Relaxed structures: Ti

Superlattices of Ti and Al were built with (0001) interfaces. Each has n planes of Ti and then n of Al, and n was varied. Each stands free: its atoms and lattice relaxed, so the two kinds of layer share one in-plane lattice. The two pure crystals are given unstrained, in the same structure.

TiAl (P-6m2), 1 + 1 superlattice, spin-polarized, relaxed in PBEsol (our DFT code):
{"group": "P-6m2", "cell": {"a": 2.849, "c": 4.615}, "sites": [["Al", "1e", "2/3", "1/3", 0], ["Ti", "1d", "1/3", "2/3", 0.5]]}

TiAl (P-6m2), 1 + 1 superlattice, spin-polarized, relaxed in PBE (GPAW):
{"group": "P-6m2", "cell": {"a": 2.885, "c": 4.639}, "sites": [["Al", "1e", "2/3", "1/3", 0], ["Ti", "1d", "1/3", "2/3", 0.5]]}

TiAl (P-6m2), 1 + 1 superlattice, spin-polarized, relaxed in r2SCAN (our DFT code) (doubtful):
{"group": "P-6m2", "cell": {"a": 2.886, "c": 4.597}, "sites": [["Al", "1e", "2/3", "1/3", 0], ["Ti", "1d", "1/3", "2/3", 0.5]]}

TiAl (P-3m1), 2 + 2 superlattice, relaxed in PBE (GPAW):
{"group": "P-3m1", "cell": {"a": 2.954, "c": 8.952}, "sites": [["Al", "2d", "1/3", "2/3", 0.1234], ["Ti", "2d", "1/3", "2/3", 0.6244]]}

TiAl (P-3m1), 2 + 2 superlattice, relaxed in r2SCAN (our DFT code):
{"group": "P-3m1", "cell": {"a": 2.939, "c": 8.906}, "sites": [["Al", "2d", "1/3", "2/3", 0.1229], ["Ti", "2d", "1/3", "2/3", 0.6245]]}

TiAl (P-6m2), 3 + 3 superlattice, relaxed in PBE (GPAW):
{"group": "P-6m2", "cell": {"a": 2.934, "c": 13.591}, "sites": [["Al", "1c", "1/3", "2/3", 0], ["Al", "2i", "2/3", "1/3", 0.1655], ["Ti", "1f", "2/3", "1/3", 0.5], ["Ti", "2h", "1/3", "2/3", 0.3308]]}

TiAl (P-6m2), 3 + 3 superlattice, relaxed in r2SCAN (our DFT code):
{"group": "P-6m2", "cell": {"a": 2.916, "c": 13.537}, "sites": [["Al", "1c", "1/3", "2/3", 0], ["Al", "2i", "2/3", "1/3", 0.1644], ["Ti", "1f", "2/3", "1/3", 0.5], ["Ti", "2h", "1/3", "2/3", 0.3301]]}

TiAl (P-3m1), 4 + 4 superlattice, relaxed in PBEsol (our DFT code):
{"group": "P-3m1", "cell": {"a": 2.881, "c": 18.353}, "sites": [["Al", "2d", "1/3", "2/3", 0.1905], ["Al", "2d", "1/3", "2/3", 0.935], ["Ti", "2d", "1/3", "2/3", 0.4363], ["Ti", "2d", "1/3", "2/3", 0.6865]]}

TiAl (P-3m1), 4 + 4 superlattice, relaxed in PBE (GPAW):
{"group": "P-3m1", "cell": {"a": 2.935, "c": 18.193}, "sites": [["Al", "2d", "1/3", "2/3", 0.1863], ["Al", "2d", "1/3", "2/3", 0.937], ["Ti", "2d", "1/3", "2/3", 0.4353], ["Ti", "2d", "1/3", "2/3", 0.6904]]}

TiAl (P-3m1), 4 + 4 superlattice, relaxed in r2SCAN (our DFT code):
{"group": "P-3m1", "cell": {"a": 2.92, "c": 18.065}, "sites": [["Al", "2d", "1/3", "2/3", 0.1846], ["Al", "2d", "1/3", "2/3", 0.9376], ["Ti", "2d", "1/3", "2/3", 0.4342], ["Ti", "2d", "1/3", "2/3", 0.6915]]}
